CrSnO4 (I-4m2)

The starting structure is a calculated one from the Alexandria database (agm002173124).

The geometry is from r2SCAN (our DFT code, 500 eV cutoff) under symmetry constraints. Single-point runs followed with BEEF-vdW (VASP). Values from PBEsol (our DFT code) and the machine-learned potential MACE-MPA-0 follow a separate relaxation.

Computing times, on virtual CPUs of a shared AMD EPYC server
Method | k-points | One run
r2SCAN (our DFT code) | 10×10×10 | 78 s on 2 CPUs
r2SCAN (VASP) | 10×10×10 | not given
PBEsol (our DFT code) | 10×10×10 | 58 s on 1 CPU
BEEF-vdW (VASP) | 10×10×10 | not given
r2SCAN+rVV10 (our DFT code) | 10×10×10 | 2.1 min on 2 CPUs
HISS (our DFT code) | 6×6×6 | 82 s on 2 CPUs
HSE06 (our DFT code) | 10×10×10 | 2 min on 12 CPUs
MACE-MPA-0 | n/a | under 1 s on 1 CPU
PBEsol+DMFT (w2dynamics) | 10×10×10 | not given
One run is the wall time to compute the 6-atom cell from scratch, at fixed geometry with those k-points, plus any analysis of its bands, orbitals and charges, which differs between methods. DMFT's k-points and times are for primitive cells, which can have fewer atoms, and one run covers its bands and all the iterations of its loop.

r2SCAN often misses the gap of magnetic compounds like this one. BEEF-vdW is a GGA with nonlocal correlation for dispersion forces, fitted with surface chemistry in mind. The density of states is a broadened average over interpolated bands, and can be 20% or more from the value at the Fermi level itself. Bulk CrSnO4 was computed with parallel spins. At its relaxed geometry under PBEsol, the lower of two antiparallel starts ends within 15 meV per magnetic atom, so the true order is left open.

The crystal is tetragonal (I-4m2). Its primitive cell in POSCAR format:
CrSnO4
1.0
-3.7947 0 0
0 3.7947 0
-1.8973 1.8973 -5.0354
O Cr Sn
4 1 1
Direct
0.1921 0.1921 0.6158
0.8079 0.8079 0.3842
0.5355 0.0355 0.929
0.9645 0.4645 0.071
0 0 0
0.75 0.25 0.5

Formation energy (eV/atom): r2SCAN gives −1.865, PBEsol gives −1.700
Spin moment per atom (μB): r2SCAN gives 0.33, PBEsol gives 0.33, BEEF-vdW gives 0.33
Volume per atom (Å³): r2SCAN gives 12.08, PBEsol gives 12.11, MACE-MPA-0 gives 12.74
Bulk modulus (GPa): PBEsol gives 186
Density of states at E_F (states/eV per atom): r2SCAN gives 0.12, PBEsol gives 0.24, BEEF-vdW gives 0.23
Shear modulus (GPa): PBEsol gives 45

It has no band gap in r2SCAN, and the states at the Fermi level are mainly Cr d and O p. Dynamical mean-field theory (PBEsol+DMFT in w2dynamics; U = 5.7 eV and J = 0.7 eV on Cr d; a static U of 8 eV on O p) describes the paramagnet at 600 K. Such results depend on U and J, and some true Mott insulators stay metals. The paramagnet is a metal whose quasiparticles are damped, so its mass enhancement is rough. It has a mass enhancement of 3.7 and unscreened d moments of up to 2.0 μB.

At 0 K, PBEsol finds no imaginary vibration at the zone centre, though MACE-MPA-0 finds a vibration that is very soft or unstable.